Monoclinic Mg2Zn2SnPbO8 from first principles

Mg2Zn2SnPbO8 was built from MgZnSnO4 (Imma) by replacing 50% of the Sn by Ge in an ordered pattern, then replacing Ge by Pb.

How was it computed?
r2SCAN: meta-GGA DFT (our DFT code), gave the structure
HSE06: hybrid DFT (our DFT code), relaxed for itself
PBEsol: plane-wave DFT (our DFT code), relaxed for itself

Computing times, on virtual CPUs of a shared AMD EPYC server
Method | k-points | One run
r2SCAN (our DFT code) | 7×7×7 | 3.3 min on 1 CPU
PBEsol (our DFT code) | 7×7×7 | 2.2 min on 1 CPU
MS0 (VASP) | 7×7×7 | not given
r2SCAN+rVV10 (our DFT code) | 7×7×7 | 1.7 min on 1 CPU
HSE06 (our DFT code) | 7×7×7 | 73 s on 8 CPUs
HSE12 (our DFT code) | 7×7×7 | 79 s on 8 CPUs
One run is the wall time to compute the 14-atom cell from scratch, at fixed geometry with those k-points, plus any analysis of its bands, orbitals and charges, which differs between methods.

Spin-orbit coupling is left out of the properties listed below, though the crystal holds Pb.

What does the calculation predict?
Property | r2SCAN | HSE06 | PBEsol
Band gap (eV) | 1.95 | 2.96 | 1.39
Formation energy (eV/atom) | −1.927 | −1.769 | −1.779
Volume per atom (Å³) | 11.81 | 11.82 | 11.84
Harmonic-mean electron mass (m_e) | 0.266 | 0.281 | 0.230
Highest TO phonon at Γ (cm⁻¹) | 627 | n/a | 602

In r2SCAN the valence edge is mainly O p; the conduction edge is mainly O p, O s and Pb s.

What is known of its stability?
At 0 K, r2SCAN finds no imaginary vibration at the zone centre.

Where are the atoms?
Monoclinic, C2/m (No. 12), with a = 10.685 Å, b = 6.060 Å, c = 6.330 Å, β = 126.2°
O 4i (0.7560, 0, 0.233), 4i (0.2375, 0, 0.220), 8j (0.4942, 0.261, 0.233)
Mg 4e (1/4, 1/4, 0)
Zn 4i (0.3601, 0, 0.611)
Pb 2c (0, 0, 1/2)
Sn 2a (0, 0, 0)

Mg has 6 O at 2.09 to 2.11 Å; Zn has 4 O at 1.99 to 2.02 Å; Sn has 6 O at 2.05 to 2.09 Å.